Tetragonal MgB2GeN4 from first principles

MgB2GeN4 was built from MgAl2GeN4 (I-42m) by replacing Al by B.

Method
The geometry is from r2SCAN (our DFT code, 500 eV cutoff) under symmetry constraints. Single-point runs followed with G0W0@HSE06 (VASP). Values from PBEsol (our DFT code) follow a separate relaxation.

Computing times, on virtual CPUs of a shared AMD EPYC server
Method | k-points | One run
r2SCAN (our DFT code) | 8×8×8 | 34 s on 1 CPU
PBEsol (our DFT code) | 8×8×8 | 14 s on 1 CPU
M11-L (VASP) | 8×8×8 | not given
B3LYP (VASP) | 4×4×4 | not given
HSE06 (VASP) | 4×4×4 | not given
G0W0@HSE06 (VASP) | 4×4×4 | not given
evGW@r2SCAN (VASP) | 4×4×4 | not given
RPA@r2SCAN (VASP) | n/a | not given
G0W0+BSE (VASP) | 7×7×7 | not given
One run is the wall time to compute the 8-atom cell from scratch, at fixed geometry with those k-points, plus any analysis of its bands, orbitals and charges, which differs between methods. The time of a method with +BSE in its name includes its semilocal bands and screening, but not the run whose gap it borrows. The RPA's time for a cell covers about twenty starts of its program, on the primitive cell and several k-meshes, which count as one run.

The G0W0@HSE06 gap is rough, as its basis and k-mesh aren't fully converged.

Structure
data_MgB2GeN4
_symmetry_space_group_name_H-M 'I-42m'
_symmetry_Int_Tables_number 121
_cell_length_a 4.014
_cell_length_b 4.014
_cell_length_c 8.406
_cell_angle_alpha 90
_cell_angle_beta 90
_cell_angle_gamma 90
loop_
_atom_site_label
_atom_site_fract_x
_atom_site_fract_y
_atom_site_fract_z
N1 0.2606 0.2606 0.1498
Mg1 0 0 0
B1 0 0.5 0.25
Ge1 0 0 0.5

Mg has 4 N at 1.94 Å; Ge has 4 N at 1.85 Å; B has 4 N at 1.65 Å.

Stability
At 0 K, r2SCAN finds no imaginary vibration at the zone centre. The RPA's numerical error is about 5 meV per atom in a crystal with a clear gap and 15 in one without, or at times three times that, so it doesn't resolve smaller differences. In RPA@r2SCAN (VASP), at the r2SCAN geometry, this crystal's formation energy from the elements is −0.555 eV/atom.

Properties
Property | r2SCAN | G0W0@HSE06 | PBEsol
Band gap (eV) | 3.71 | 4.88 | 3.04
Formation energy (eV/atom) | −0.578 | n/a | −0.581
Volume per atom (Å³) | 8.46 | n/a | 8.45
Mean static permittivity | 11.4 | n/a | 11.3
Bulk modulus (GPa) | n/a | n/a | 245
Harmonic-mean electron mass (m_e) | n/a | n/a | 0.585

In r2SCAN the gap is nearly direct; the valence edge is mainly N p; the conduction edge is mainly Ge p and B p. evGW@r2SCAN tends to overestimate gaps. The self-consistent evGW@r2SCAN in the program VASP gives a band gap of 4.76 eV. Excitons were added by the Bethe-Salpeter equation (G0W0+BSE, in VASP), on r2SCAN bands moved rigidly to the gap of G0W0@HSE06. The equation's k-mesh and limited bands can put its refractive index 5% off, or 10% near the absorption edge. Too narrow a borrowed gap puts the excitons too low by as much, and an index too high. In G0W0+BSE, the mean refractive index at 589 nm is 2.28. The cohesive energies that follow leave out zero-point motion and spin-orbit coupling. Auxiliary-field quantum Monte Carlo (AFQMC, in our DFT code with VASP) gives a cohesive energy of 5.21 ± 0.05 eV/atom at the r2SCAN geometry, while PBEsol gives 5.70, r2SCAN gives 5.19, Hartree-Fock gives 3.09 and the RPA on Hartree-Fock's orbitals gives 4.81.